Monoclinic Sr2GaSiP from first principles

This crystal was built from Sr2GaGeN (P21/m) by replacing Ge by Si, then replacing N by P.

How was it computed?
r2SCAN: meta-GGA DFT (VASP), gave the structure
HSE06: hybrid DFT (VASP), at the r2SCAN geometry
PBEsol: plane-wave DFT (VASP), relaxed for itself
PET-OMat-S: machine-learned potential, relaxed for itself

Computing times, on virtual CPUs of a shared AMD EPYC server
Method | k-points | One run
r2SCAN (VASP) | 4×6×3 | 3.6 min on 4 CPUs
PBEsol (VASP) | 4×6×3 | 5.1 min on 1 CPU
HSEsol (VASP) | 2×3×2 | 2 min on 16 CPUs
HSE06 (VASP) | 3×4×2 | 6.7 min on 16 CPUs
PET-OMat-S | n/a | under 1 s on 1 CPU
One run is the wall time to compute the 10-atom cell from scratch, at fixed geometry with those k-points, plus any analysis of its bands, orbitals and charges, which differs between methods. Semilocal runs correct the energies, forces and stresses of HSE06 (VASP) for a coarse k-mesh, and a single run's time leaves them out.

The formation energy's elemental references include orthorhombic P. The HSE06 k-mesh is coarse, which can put its gap about 0.1 eV off.

Where are the atoms?
The crystal is monoclinic, P21/m (No. 11), with a = 7.490 Å, b = 4.212 Å, c = 9.393 Å, β = 107.7°. Its sites are P 2e (0.180, 1/4, 0.178); Ga 2e (0.500, 1/4, 0.264); Si 2e (0.319, 1/4, 0.700); Sr 2e (0.185, 3/4, 0.402), 2e (0.771, 1/4, 0.036).

What does the calculation predict?
Method | Band gap (eV) | Formation energy (eV/atom) | Volume per atom (Å³) | Bulk modulus (GPa)
r2SCAN | 0.17 | −0.775 | 28.22 | n/a
HSE06 | 0.48 | n/a | n/a | n/a
PBEsol | 0.00 | −0.653 | 27.19 | n/a
PET-OMat-S | n/a | −0.643 | 28.45 | 36

What is known of its stability?
At 0 K, PET-OMat-S finds no imaginary vibration in a supercell of 80 atoms.